Crystal record: HfSiW2O10 (Pmm2)

HfSiW2O10 was modelled from SnWO5 (Pmm2; itself made from Ta2O5 by substitution) by replacing Sn by Hf, then replacing 50% of the Hf by Ge in an ordered pattern, then replacing Ge by Si.

VASP relaxed the cell in PBEsol, with PBE PAW potentials (O, Si, Hf_pv, W_sv), a 520 eV cutoff, Gaussian smearing of 0.1 eV. A copy was also relaxed with the machine-learned potential PET-OMat-S.

Computing times, on virtual CPUs of a shared server
Method | k-points | One run
PBEsol (VASP) | 9×5×5 | 3.8 min on 2 CPUs
PET-OMat-S | n/a | under 1 s on 1 CPU
One run is the wall time to compute the 14-atom cell from scratch, at fixed geometry with those k-points, plus any analysis of its bands, orbitals and charges, which differs between methods.

A machine-learned potential finds that this structure, once disturbed, distorts and gains at least 74 meV per atom. The density of states is a broadened average over interpolated bands, and can be 20% or more from the value at the Fermi level itself. The orbitals' densities at the program's own Fermi level add up to more than the PBEsol density of states. Two such values in three are over 10% too low, and some by half.

Orthorhombic, Pmm2 (No. 25), with a = 3.707 Å, b = 7.330 Å, c = 6.365 Å
O 2h (1/2, 0.254, 0.025), 1d (1/2, 1/2, 0.515), 1c (1/2, 0, 0.401), 2g (0, 0.301, 0.324), 1b (0, 1/2, 0.953), 2g (0, 0.176, 0.733), 1a (0, 0, 0.110)
Si 1b (0, 1/2, 0.447)
Hf 1a (0, 0, 0.474)
W 2g (0, 0.247, 0.004)

Property | PBEsol | PET-OMat-S
Formation energy (eV/atom) | −2.391 | n/a
Volume per atom (Å³) | 12.35 | 12.90
Density of states within 0.4 eV of E_F (states/eV per atom) | 0.08 | n/a

It has no band gap in PBEsol, and the states at the Fermi level are mainly O p and W d.

At 0 K, PET-OMat-S finds it unstable, with imaginary vibration at the zone centre (down to 454i cm⁻¹).